Relaxed structures: MoNi3

Films of MoNi3 with (100) faces were cut to different thicknesses. Each has the bulk's composition, and bare surfaces. The in-plane lattice was held at the bulk's, and all atoms relaxed.

The (100) surface of MoNi3 (I4/mmm), 3.5 Å film, relaxed in r2SCAN:
8
Lattice="7.3593 0 0 0 3.5443 0 0 0 14.7679" pbc="T T F"
Ni 0 1.772 6.489
Ni 1.9 0 6.564
Ni 5.46 0 6.564
Mo 3.68 1.772 6.681
Mo 0 0 8.087
Ni 1.78 1.772 8.204
Ni 5.579 1.772 8.204
Ni 3.68 0 8.279

The (100) surface of MoNi3 (I4/mmm), 3.5 Å film, relaxed in PBEsol:
8
Lattice="7.3233 0 0 0 3.5356 0 0 0 14.7679" pbc="T T F"
Ni 0 1.768 6.505
Ni 1.885 0 6.562
Ni 5.439 0 6.562
Mo 3.662 1.768 6.669
Mo 0 0 8.099
Ni 1.777 1.768 8.206
Ni 5.546 1.768 8.206
Ni 3.662 0 8.263

The (100) surface of MoNi3 (I4/mmm), 5.3 Å film, relaxed in r2SCAN:
12
Lattice="7.3593 0 0 0 3.5443 0 0 0 16.5358" pbc="T T F"
Mo 3.68 1.772 6.493
Ni 1.919 0 6.589
Ni 5.44 0 6.589
Ni 0 1.772 6.563
Mo 0 0 8.268
Ni 3.68 0 8.268
Ni 1.925 1.772 8.268
Ni 5.434 1.772 8.268
Ni 1.919 0 9.947
Ni 5.44 0 9.947
Ni 0 1.772 9.973
Mo 3.68 1.772 10.043

The (100) surface of MoNi3 (I4/mmm), 5.3 Å film, relaxed in PBEsol:
12
Lattice="7.3233 0 0 0 3.5356 0 0 0 16.5358" pbc="T T F"
Mo 3.662 1.768 6.502
Ni 1.905 0 6.588
Ni 5.419 0 6.588
Ni 0 1.768 6.565
Mo 0 0 8.268
Ni 3.662 0 8.268
Ni 1.909 1.768 8.268
Ni 5.415 1.768 8.268
Ni 1.905 0 9.947
Ni 5.419 0 9.947
Ni 0 1.768 9.971
Mo 3.662 1.768 10.034

The (100) surface of MoNi3 (I4/mmm), 7.1 Å film, relaxed in r2SCAN:
16
Lattice="7.3593 0 0 0 3.5443 0 0 0 18.3036" pbc="T T F"
Ni 0 1.772 6.485
Ni 1.949 0 6.598
Ni 5.41 0 6.598
Mo 3.68 1.772 6.565
Mo 0 0 8.104
Ni 3.68 0 8.328
Ni 1.888 1.772 8.281
Ni 5.471 1.772 8.281
Ni 1.792 0 10.023
Ni 5.568 0 10.023
Ni 0 1.772 9.976
Mo 3.68 1.772 10.2
Mo 0 0 11.738
Ni 1.73 1.772 11.705
Ni 5.629 1.772 11.705
Ni 3.68 0 11.819

The (100) surface of MoNi3 (I4/mmm), 7.1 Å film, relaxed in PBEsol:
16
Lattice="7.3233 0 0 0 3.5356 0 0 0 18.3036" pbc="T T F"
Ni 0 1.768 6.495
Ni 1.933 0 6.6
Ni 5.391 0 6.6
Mo 3.662 1.768 6.57
Mo 0 0 8.118
Ni 3.662 0 8.321
Ni 1.875 1.768 8.282
Ni 5.449 1.768 8.282
Ni 1.787 0 10.022
Ni 5.536 0 10.022
Ni 0 1.768 9.982
Mo 3.662 1.768 10.185
Mo 0 0 11.733
Ni 1.729 1.768 11.704
Ni 5.594 1.768 11.704
Ni 3.662 0 11.809
